Ga12P6As3BiSb2 (P1)

This crystal was modelled from In4P2AsSb (Cm; itself made from In2PAs by substitution) by replacing 33.3% of the Sb by Bi in an ordered pattern, then replacing In by Ga.

PBEsol: plane-wave DFT (VASP), gave the structure
PET-OMat-S+D3(BJ): machine-learned potential, relaxed for itself

Computing times, on virtual CPUs of a shared server
Method | k-points | One run
PBEsol (VASP) | 3×3×2 | 6.8 min on 2 CPUs
r2SCAN (VASP) | 3×3×2 | 7.5 min on 4 CPUs
PET-OMat-S+D3(BJ) | n/a | under 1 s on 1 CPU
One run is the wall time to compute the 24-atom cell from scratch, at fixed geometry with those k-points, plus any analysis of its bands, orbitals and charges, which differs between methods.

The formation energy's elemental references include orthorhombic P.

Triclinic, P1 (No. 1), with a = 8.048 Å, b = 8.967 Å, c = 8.982 Å, α = 96.0°, β = 116.5°, γ = 102.9°
P (0.306, 0.165, 0.039), (0.306, 0.500, 0.370), (0.305, 0.834, 0.704), (0.818, 0.834, 0.711), (0.818, 0.165, 0.046), (0.817, 0.499, 0.380)
As (0.065, 0.834, 0.210), (0.061, 0.167, 0.540), (0.063, 0.500, 0.875)
Ga (0.494, 0.683, 0.647), (0.496, 0.012, 0.984), (0.495, 0.346, 0.318), (0.233, 0.320, 0.835), (0.238, 0.656, 0.168), (0.239, 0.992, 0.503), (0.999, 0.335, 0.331), (0.998, 0.668, 0.665), (0.999, 0.999, 0.999), (0.768, 0.996, 0.515), (0.773, 0.326, 0.851), (0.774, 0.666, 0.190)
Bi (0.561, 0.501, 0.873)
Sb (0.561, 0.834, 0.206), (0.562, 0.168, 0.540)

Method | Formation energy (eV/atom) | Volume per atom (Å³) | Bulk modulus (GPa)
PBEsol | −0.235 | 22.93 | n/a
PET-OMat-S+D3(BJ) | −0.221 | 23.12 | 65

It has no band gap in PBEsol. Local-orbital PBE in the program CP2K has no result, as its relaxation didn't settle in 14 steps. The tight-binding model GFN1-xTB has no result, as it failed a test of convergence.

At 0 K, PET-OMat-S+D3(BJ) finds no imaginary vibration in a supercell of 48 atoms.